Relaxed structures: GaAl3N2P2

Biaxial strain was applied to GaAl3N2P2 in the (11-20) plane. Positive strain is tensile. Indices refer to the conventional cell of the ordered crystal (P3m1). The atoms and the rest of the lattice relaxed, so that the only stress is the imposed one.

GaAl3N2P2 (P3m1), relaxed in r2SCAN (VASP):
{"group": "P3m1", "cell": {"a": 3.501, "c": 11.534}, "sites": [["Al", "1a", 0, 0, 0.2521], ["Al", "1c", "2/3", "1/3", 0.5423], ["Al", "1c", "2/3", "1/3", 0.9621], ["Ga", "1a", 0, 0, 0.7531], ["N", "1a", 0, 0, 0.9215], ["N", "1c", "2/3", "1/3", 0.7065], ["P", "1a", 0, 0, 0.4557], ["P", "1c", "2/3", "1/3", 0.1666]]}

GaAl3N2P2 (P3m1), relaxed in PBEsol (VASP):
{"group": "P3m1", "cell": {"a": 3.491, "c": 11.569}, "sites": [["Al", "1a", 0, 0, 0.2528], ["Al", "1c", "2/3", "1/3", 0.544], ["Al", "1c", "2/3", "1/3", 0.9602], ["Ga", "1a", 0, 0, 0.7532], ["N", "1a", 0, 0, 0.9211], ["N", "1c", "2/3", "1/3", 0.7082], ["P", "1a", 0, 0, 0.4555], ["P", "1c", "2/3", "1/3", 0.1649]]}

GaAl3N2P2 (P3m1), relaxed in OFR2 (VASP):
{"group": "P3m1", "cell": {"a": 3.497, "c": 11.541}, "sites": [["Al", "1a", 0, 0, 0.2521], ["Al", "1c", "2/3", "1/3", 0.5423], ["Al", "1c", "2/3", "1/3", 0.9618], ["Ga", "1a", 0, 0, 0.7534], ["N", "1a", 0, 0, 0.9216], ["N", "1c", "2/3", "1/3", 0.7073], ["P", "1a", 0, 0, 0.4554], ["P", "1c", "2/3", "1/3", 0.1661]]}

GaAl3N2P2 (P3m1), -1.5% biaxial strain in the (11-20) plane, relaxed in r2SCAN (VASP):
{"group": "Cm", "cell": {"a": 5.973, "b": 3.542, "c": 11.361, "beta": 90.0}, "sites": [["Al", "2a", 0.1657, 0.5, 0.5424], ["Al", "2a", 0.1691, 0.5, 0.9609], ["Al", "2a", 0.4987, 0.5, 0.2514], ["Ga", "2a", 0.0004, 0, 0.7527], ["N", "2a", 0.0027, 0, 0.9222], ["N", "2a", 0.1657, 0.5, 0.7079], ["P", "2a", 0.0032, 0, 0.4561], ["P", "2a", 0.161, 0.5, 0.1664]]}

GaAl3N2P2 (P3m1), -1.5% biaxial strain in the (11-20) plane, relaxed in PBEsol (VASP):
{"group": "Cm", "cell": {"a": 5.956, "b": 3.538, "c": 11.396, "beta": 90.0}, "sites": [["Al", "2a", 0.1656, 0.5, 0.5437], ["Al", "2a", 0.1694, 0.5, 0.9595], ["Al", "2a", 0.4982, 0.5, 0.2519], ["Ga", "2a", 0.0009, 0, 0.7528], ["N", "2a", 0.0035, 0, 0.9218], ["N", "2a", 0.166, 0.5, 0.7094], ["P", "2a", 0.0035, 0, 0.4559], ["P", "2a", 0.1597, 0.5, 0.165]]}

GaAl3N2P2 (P3m1), -1.5% biaxial strain in the (11-20) plane, relaxed in OFR2 (VASP):
{"group": "Cm", "cell": {"a": 5.965, "b": 3.54, "c": 11.368, "beta": 90.0}, "sites": [["Al", "2a", 0.1654, 0.5, 0.5424], ["Al", "2a", 0.1691, 0.5, 0.9605], ["Al", "2a", 0.4999, 0.5, 0.2516], ["Ga", "2a", 0.4997, 0.5, 0.7528], ["N", "2a", 0.003, 0, 0.9223], ["N", "2a", 0.1649, 0.5, 0.7087], ["P", "2a", 0.0031, 0, 0.4558], ["P", "2a", 0.1616, 0.5, 0.1659]]}

GaAl3N2P2 (P3m1), -0.75% biaxial strain in the (11-20) plane, relaxed in r2SCAN (VASP):
{"group": "Cm", "cell": {"a": 6.018, "b": 3.521, "c": 11.447, "beta": 90.0}, "sites": [["Al", "2a", 0.0001, 0, 0.2518], ["Al", "2a", 0.1659, 0.5, 0.5423], ["Al", "2a", 0.1678, 0.5, 0.9615], ["Ga", "2a", 0.0001, 0, 0.753], ["N", "2a", 0.0011, 0, 0.9218], ["N", "2a", 0.1661, 0.5, 0.7072], ["P", "2a", 0.0013, 0, 0.4559], ["P", "2a", 0.1644, 0.5, 0.1665]]}

GaAl3N2P2 (P3m1), -0.75% biaxial strain in the (11-20) plane, relaxed in PBEsol (VASP):
{"group": "Cm", "cell": {"a": 6.001, "b": 3.513, "c": 11.483, "beta": 90.0}, "sites": [["Al", "2a", 0.1661, 0.5, 0.5439], ["Al", "2a", 0.1679, 0.5, 0.9599], ["Al", "2a", 0.4994, 0.5, 0.2524], ["Ga", "2a", 0.0003, 0, 0.753], ["N", "2a", 0.0015, 0, 0.9214], ["N", "2a", 0.1663, 0.5, 0.7088], ["P", "2a", 0.0016, 0, 0.4557], ["P", "2a", 0.1636, 0.5, 0.1649]]}

GaAl3N2P2 (P3m1), -0.75% biaxial strain in the (11-20) plane, relaxed in OFR2 (VASP):
{"group": "Cm", "cell": {"a": 6.011, "b": 3.518, "c": 11.455, "beta": 90.0}, "sites": [["Al", "2a", 0.1662, 0.5, 0.5424], ["Al", "2a", 0.1679, 0.5, 0.9611], ["Al", "2a", 0.5, 0.5, 0.2519], ["Ga", "2a", 0.4997, 0.5, 0.7531], ["N", "2a", 0.0014, 0, 0.922], ["N", "2a", 0.1658, 0.5, 0.708], ["P", "2a", 0.0017, 0, 0.4556], ["P", "2a", 0.164, 0.5, 0.166]]}

GaAl3N2P2 (P3m1), +0.75% biaxial strain in the (11-20) plane, relaxed in r2SCAN (VASP):
{"group": "Cm", "cell": {"a": 6.109, "b": 3.484, "c": 11.62, "beta": 90.0}, "sites": [["Al", "2a", 0.0002, 0, 0.7476], ["Al", "2a", 0.3328, 0, 0.4577], ["Al", "2a", 0.3345, 0, 0.0373], ["Ga", "2a", 0.4996, 0.5, 0.2467], ["N", "2a", 0.0007, 0, 0.0788], ["N", "2a", 0.3328, 0, 0.2941], ["P", "2a", 0.0013, 0, 0.5444], ["P", "2a", 0.3315, 0, 0.8333]]}

GaAl3N2P2 (P3m1), +0.75% biaxial strain in the (11-20) plane, relaxed in PBEsol (VASP):
{"group": "Cm", "cell": {"a": 6.092, "b": 3.473, "c": 11.657, "beta": 90.0}, "sites": [["Al", "2a", 0.333, 0, 0.456], ["Al", "2a", 0.3345, 0, 0.0392], ["Al", "2a", 0.4993, 0.5, 0.7469], ["Ga", "2a", 0.0001, 0, 0.2466], ["N", "2a", 0.0011, 0, 0.0792], ["N", "2a", 0.3331, 0, 0.2925], ["P", "2a", 0.0015, 0, 0.5446], ["P", "2a", 0.3308, 0, 0.8349]]}

GaAl3N2P2 (P3m1), +0.75% biaxial strain in the (11-20) plane, relaxed in OFR2 (VASP):
{"group": "Cm", "cell": {"a": 6.102, "b": 3.476, "c": 11.628, "beta": 90.0}, "sites": [["Al", "2a", 0.0006, 0, 0.7473], ["Al", "2a", 0.3327, 0, 0.4577], ["Al", "2a", 0.3345, 0, 0.0376], ["Ga", "2a", 0.4993, 0.5, 0.2465], ["N", "2a", 0.0009, 0, 0.0787], ["N", "2a", 0.3324, 0, 0.2935], ["P", "2a", 0.0014, 0, 0.5448], ["P", "2a", 0.3315, 0, 0.8338]]}

GaAl3N2P2 (P3m1), +1.5% biaxial strain in the (11-20) plane, relaxed in r2SCAN (VASP):
{"group": "Cm", "cell": {"a": 6.155, "b": 3.467, "c": 11.707, "beta": 90.0}, "sites": [["Al", "2a", 0.0002, 0, 0.7474], ["Al", "2a", 0.3324, 0, 0.4577], ["Al", "2a", 0.3358, 0, 0.0369], ["Ga", "2a", 0.499, 0.5, 0.2465], ["N", "2a", 0.0011, 0, 0.0792], ["N", "2a", 0.3324, 0, 0.2947], ["P", "2a", 0.0026, 0, 0.5444], ["P", "2a", 0.3298, 0, 0.8332]]}

GaAl3N2P2 (P3m1), +1.5% biaxial strain in the (11-20) plane, relaxed in PBEsol (VASP):
{"group": "Cm", "cell": {"a": 6.137, "b": 3.445, "c": 11.744, "beta": 90.0}, "sites": [["Al", "2a", 0.0009, 0, 0.7465], ["Al", "2a", 0.3315, 0, 0.4555], ["Al", "2a", 0.3355, 0, 0.0391], ["Ga", "2a", 0.4996, 0.5, 0.2465], ["N", "2a", 0.0017, 0, 0.0796], ["N", "2a", 0.3323, 0, 0.293], ["P", "2a", 0.0029, 0, 0.5448], ["P", "2a", 0.329, 0, 0.8351]]}

GaAl3N2P2 (P3m1), +1.5% biaxial strain in the (11-20) plane, relaxed in OFR2 (VASP):
{"group": "Cm", "cell": {"a": 6.147, "b": 3.461, "c": 11.714, "beta": 90.0}, "sites": [["Al", "2a", 0.0007, 0, 0.7471], ["Al", "2a", 0.3325, 0, 0.4578], ["Al", "2a", 0.3354, 0, 0.037], ["Ga", "2a", 0.4987, 0.5, 0.2463], ["N", "2a", 0.0013, 0, 0.079], ["N", "2a", 0.3319, 0, 0.2942], ["P", "2a", 0.003, 0, 0.5449], ["P", "2a", 0.3299, 0, 0.8336]]}

GaAl3N2P2 (P3m1), +1.5% biaxial strain in the (11-20) plane, other dimensions held, relaxed in r2SCAN (VASP):
{"group": "Cm", "cell": {"a": 6.155, "b": 3.501, "c": 11.707, "beta": 90.0}, "sites": [["Al", "2a", 0.0003, 0, 0.7476], ["Al", "2a", 0.3326, 0, 0.4579], ["Al", "2a", 0.3349, 0, 0.0371], ["Ga", "2a", 0.4993, 0.5, 0.2466], ["N", "2a", 0.0006, 0, 0.0792], ["N", "2a", 0.3327, 0, 0.2947], ["P", "2a", 0.0016, 0, 0.5441], ["P", "2a", 0.3313, 0, 0.8328]]}

GaAl3N2P2 (P3m1), +1.5% biaxial strain in the (11-20) plane, other dimensions held, relaxed in PBEsol (VASP):
{"group": "Cm", "cell": {"a": 6.137, "b": 3.491, "c": 11.744, "beta": 90.0}, "sites": [["Al", "2a", 0.3329, 0, 0.4562], ["Al", "2a", 0.3347, 0, 0.0389], ["Al", "2a", 0.4995, 0.5, 0.747], ["Ga", "2a", 0.4999, 0.5, 0.2465], ["N", "2a", 0.001, 0, 0.0796], ["N", "2a", 0.3331, 0, 0.2931], ["P", "2a", 0.0017, 0, 0.5444], ["P", "2a", 0.3306, 0, 0.8344]]}

GaAl3N2P2 (P3m1), +1.5% biaxial strain in the (11-20) plane, other dimensions held, relaxed in OFR2 (VASP):
{"group": "Cm", "cell": {"a": 6.147, "b": 3.497, "c": 11.714, "beta": 90.0}, "sites": [["Al", "2a", 0.0009, 0, 0.7474], ["Al", "2a", 0.3327, 0, 0.458], ["Al", "2a", 0.3345, 0, 0.0372], ["Ga", "2a", 0.4989, 0.5, 0.2464], ["N", "2a", 0.0005, 0, 0.079], ["N", "2a", 0.3323, 0, 0.2941], ["P", "2a", 0.0018, 0, 0.5446], ["P", "2a", 0.3317, 0, 0.8333]]}
